Relaxed structures: ScAu2

In ScAu2 at 3 GPa, every Au atom was replaced by Cu, Zn, Ag or Cd. Each began in the structure of ScAu2, and the atoms and the lattice relaxed at 3 GPa within its symmetry.

ScAu2 (P6/mmm), at 3 GPa, relaxed in r2SCAN (our DFT code) (doubtful):
{"group": "P6/mmm", "cell": {"a": 4.613, "c": 3.004}, "sites": [["Au", "2d", "1/3", "2/3", 0.5], ["Sc", "1a", 0, 0, 0]]}

ScAu2 (P6/mmm), at 3 GPa, relaxed in PBEsol (GPAW):
{"group": "P6/mmm", "cell": {"a": 4.62, "c": 2.926}, "sites": [["Au", "2d", "1/3", "2/3", 0.5], ["Sc", "1a", 0, 0, 0]]}

ScAu2 (P6/mmm), at 3 GPa, relaxed in vdW-DF-cx (SIESTA):
{"group": "P6/mmm", "cell": {"a": 4.624, "c": 2.921}, "sites": [["Au", "2d", "1/3", "2/3", 0.5], ["Sc", "1a", 0, 0, 0]]}

ScCu2 (P6/mmm), at 3 GPa, relaxed in r2SCAN (our DFT code):
{"group": "P6/mmm", "cell": {"a": 4.16, "c": 2.989}, "sites": [["Cu", "2d", "1/3", "2/3", 0.5], ["Sc", "1a", 0, 0, 0]]}

ScCu2 (P6/mmm), at 3 GPa, relaxed in PBEsol (GPAW):
{"group": "P6/mmm", "cell": {"a": 4.156, "c": 2.936}, "sites": [["Cu", "2d", "1/3", "2/3", 0.5], ["Sc", "1a", 0, 0, 0]]}

ScCu2 (P6/mmm), at 3 GPa, relaxed in vdW-DF-cx (SIESTA):
{"group": "P6/mmm", "cell": {"a": 4.16, "c": 2.921}, "sites": [["Cu", "2d", "1/3", "2/3", 0.5], ["Sc", "1a", 0, 0, 0]]}

ScZn2 (P6/mmm), at 3 GPa, relaxed in r2SCAN (our DFT code):
{"group": "P6/mmm", "cell": {"a": 4.273, "c": 3.138}, "sites": [["Sc", "1a", 0, 0, 0], ["Zn", "2d", "1/3", "2/3", 0.5]]}

ScZn2 (P6/mmm), at 3 GPa, relaxed in PBEsol (GPAW):
{"group": "P6/mmm", "cell": {"a": 4.26, "c": 3.077}, "sites": [["Sc", "1a", 0, 0, 0], ["Zn", "2d", "1/3", "2/3", 0.5]]}

ScZn2 (P6/mmm), at 3 GPa, relaxed in vdW-DF-cx (SIESTA):
{"group": "P6/mmm", "cell": {"a": 4.303, "c": 3.018}, "sites": [["Sc", "1a", 0, 0, 0], ["Zn", "2d", "1/3", "2/3", 0.5]]}

ScAg2 (P6/mmm), at 3 GPa, relaxed in r2SCAN (our DFT code):
{"group": "P6/mmm", "cell": {"a": 4.642, "c": 2.972}, "sites": [["Ag", "2d", "1/3", "2/3", 0.5], ["Sc", "1a", 0, 0, 0]]}

ScAg2 (P6/mmm), at 3 GPa, relaxed in PBEsol (GPAW):
{"group": "P6/mmm", "cell": {"a": 4.616, "c": 2.899}, "sites": [["Ag", "2d", "1/3", "2/3", 0.5], ["Sc", "1a", 0, 0, 0]]}

ScAg2 (P6/mmm), at 3 GPa, relaxed in vdW-DF-cx (SIESTA):
{"group": "P6/mmm", "cell": {"a": 4.644, "c": 2.905}, "sites": [["Ag", "2d", "1/3", "2/3", 0.5], ["Sc", "1a", 0, 0, 0]]}

ScCd2 (P6/mmm), at 3 GPa, relaxed in r2SCAN (our DFT code) (doubtful):
{"group": "P6/mmm", "cell": {"a": 4.767, "c": 3.159}, "sites": [["Cd", "2d", "1/3", "2/3", 0.5], ["Sc", "1a", 0, 0, 0]]}

ScCd2 (P6/mmm), at 3 GPa, relaxed in PBEsol (GPAW):
{"group": "P6/mmm", "cell": {"a": 4.722, "c": 3.097}, "sites": [["Cd", "2d", "1/3", "2/3", 0.5], ["Sc", "1a", 0, 0, 0]]}

ScCd2 (P6/mmm), at 3 GPa, relaxed in vdW-DF-cx (SIESTA):
{"group": "P6/mmm", "cell": {"a": 4.77, "c": 3.075}, "sites": [["Cd", "2d", "1/3", "2/3", 0.5], ["Sc", "1a", 0, 0, 0]]}
